Relaxed structures: Li2TaNbO6

One point defect at a time was put into Li2TaNbO6: Li vacancy (site 2 of 2); Ta vacancy; Li-on-Nb antisite. The perfect cell has 40 atoms. Its lattice was held, and the atoms relaxed.

A neutral Li vacancy (site 2 of 2) in Li2TaNbO6 (R3), 40-atom cell, spin-polarized, relaxed in PBE (VASP):
{"group": "R3", "cell": {"a": 10.377, "c": 13.96}, "sites": [["Li", "3a", 0, 0, 0.7238], ["Li", "9b", 0.1677, 0.8321, 0.5543], ["Li", "9b", 0.1684, 0.8296, 0.0509], ["Nb", "3a", 0, 0, 0.5014], ["Nb", "9b", 0.169, 0.3398, 0.8354], ["O", "9b", 0.0235, 0.6689, 0.4361], ["O", "9b", 0.0241, 0.356, 0.934], ["O", "9b", 0.0244, 0.856, 0.9328], ["O", "9b", 0.0259, 0.1714, 0.4348], ["O", "9b", 0.1364, 0.6772, 0.9387], ["O", "9b", 0.147, 0.475, 0.4367], ["O", "9b", 0.1597, 0.1423, 0.6023], ["O", "9b", 0.165, 0.0169, 0.0971], ["Ta", "3a", 0, 0, 0.0054], ["Ta", "9b", 0.1682, 0.8311, 0.3376]]}

A neutral Li-on-Nb antisite in Li2TaNbO6 (R3), 40-atom cell, relaxed in PBE (VASP):
{"group": "R3", "cell": {"a": 10.377, "c": 13.96}, "sites": [["Li", "3a", 0, 0, 0.22], ["Li", "3a", 0, 0, 0.5059], ["Li", "3a", 0, 0, 0.7015], ["Li", "9b", 0.02, 0.5098, 0.2187], ["Li", "9b", 0.166, 0.8326, 0.0587], ["Nb", "9b", 0.0022, 0.4997, 0.5013], ["O", "9b", 0.0008, 0.3149, 0.2619], ["O", "9b", 0.0218, 0.6716, 0.4363], ["O", "9b", 0.0247, 0.1881, 0.4349], ["O", "9b", 0.0279, 0.8541, 0.9352], ["O", "9b", 0.1473, 0.4802, 0.433], ["O", "9b", 0.1534, 0.6749, 0.9357], ["O", "9b", 0.1626, 0.0218, 0.1004], ["O", "9b", 0.1642, 0.1482, 0.6112], ["Ta", "3a", 0, 0, 0.0021], ["Ta", "9b", 0.0089, 0.504, 0.0048]]}
